Crystal record: Ca2TiMnBi4 (P-4m2)

This crystal was built from Ca2HfMnBi4 (P-4m2; itself made from CaMnBi2 by substitution) by replacing Hf by Ti.

How was it computed?
PBEsol: plane-wave DFT (VASP), gave the structure
PET-OMat-S: machine-learned potential, relaxed for itself

Computing times, on virtual CPUs of a shared server
Method | k-points | One run
PBEsol (VASP) | 9×9×4 | 3.2 min on 12 CPUs
r2SCAN (VASP) | 9×9×4 | 11 min on 12 CPUs
PET-OMat-S | n/a | under 1 s on 1 CPU
One run is the wall time to compute the 8-atom cell from scratch, at fixed geometry with those k-points, plus any analysis of its bands, orbitals and charges, which differs between methods.

The formation energy's elemental references include antiferromagnetic fcc Mn. The spins were started parallel, and another order may lie lower.

What does the calculation predict?
Formation energy (eV/atom): PET-OMat-S gives −0.313
Volume per atom (Å³): PET-OMat-S gives 27.86

What is known of its stability?
At 0 K, PET-OMat-S finds a vibration that is very soft or unstable.

Where are the atoms?
The crystal is tetragonal (P-4m2). Its primitive cell in JSON:
{"lattice_angstrom": [[-4.4111, 0.0, 0.0], [0.0, -4.4111, 0.0], [0.0, 0.0, 10.8463]], "species": ["Ca", "Ca", "Mn", "Ti", "Bi", "Bi", "Bi", "Bi"], "fractional": [[0.0, 0.5, 0.7376], [0.5, 0.0, 0.2624], [0.0, 0.0, 0.0], [0.5, 0.5, 0.0], [0.0, 0.0, 0.5], [0.5, 0.5, 0.5], [0.0, 0.5, 0.1611], [0.5, 0.0, 0.8389]]}